Relaxed structures: HfWN2

One point defect at a time was put into HfWN2: N vacancy; W vacancy. The perfect cell has 36 atoms. Its lattice was held, and the atoms relaxed.

A neutral N vacancy in HfWN2 (P-6m2), 36-atom cell, relaxed in PBE (VASP):
{"group": "R3m", "cell": {"a": 8.897, "c": 17.257}, "sites": [["Hf", "9b", 0.2216, 0.4432, 0.8323], ["Hf", "9b", 0.2217, 0.1108, 0.8376], ["Hf", "9b", 0.2218, 0.4436, 0.1657], ["N", "3a", 0, 0, 0.07], ["N", "3a", 0, 0, 0.257], ["N", "3a", 0, 0, 0.4094], ["N", "3a", 0, 0, 0.5915], ["N", "3a", 0, 0, 0.7431], ["N", "18c", 0.0042, 0.3372, 0.4101], ["N", "18c", 0.0046, 0.3333, 0.2573], ["W", "9b", 0.1084, 0.5542, 0.6633], ["W", "9b", 0.1103, 0.5551, 0.0004], ["W", "9b", 0.1111, 0.2221, 0.6673]]}

A neutral W vacancy in HfWN2 (P-6m2), 36-atom cell, relaxed in PBE (VASP):
{"group": "R3m", "cell": {"a": 8.897, "c": 17.257}, "sites": [["Hf", "9b", 0.1098, 0.2195, 0.9388], ["Hf", "9b", 0.1101, 0.2201, 0.6172], ["Hf", "9b", 0.1107, 0.5554, 0.9439], ["N", "9b", 0.2137, 0.4275, 0.5245], ["N", "9b", 0.2147, 0.4293, 0.3662], ["N", "9b", 0.2198, 0.1099, 0.0332], ["N", "9b", 0.2209, 0.1104, 0.5224], ["N", "9b", 0.221, 0.1105, 0.368], ["N", "9b", 0.2216, 0.1108, 0.1861], ["W", "3a", 0, 0, 0.1096], ["W", "3a", 0, 0, 0.4453], ["W", "18c", 0.0033, 0.3342, 0.4445]]}
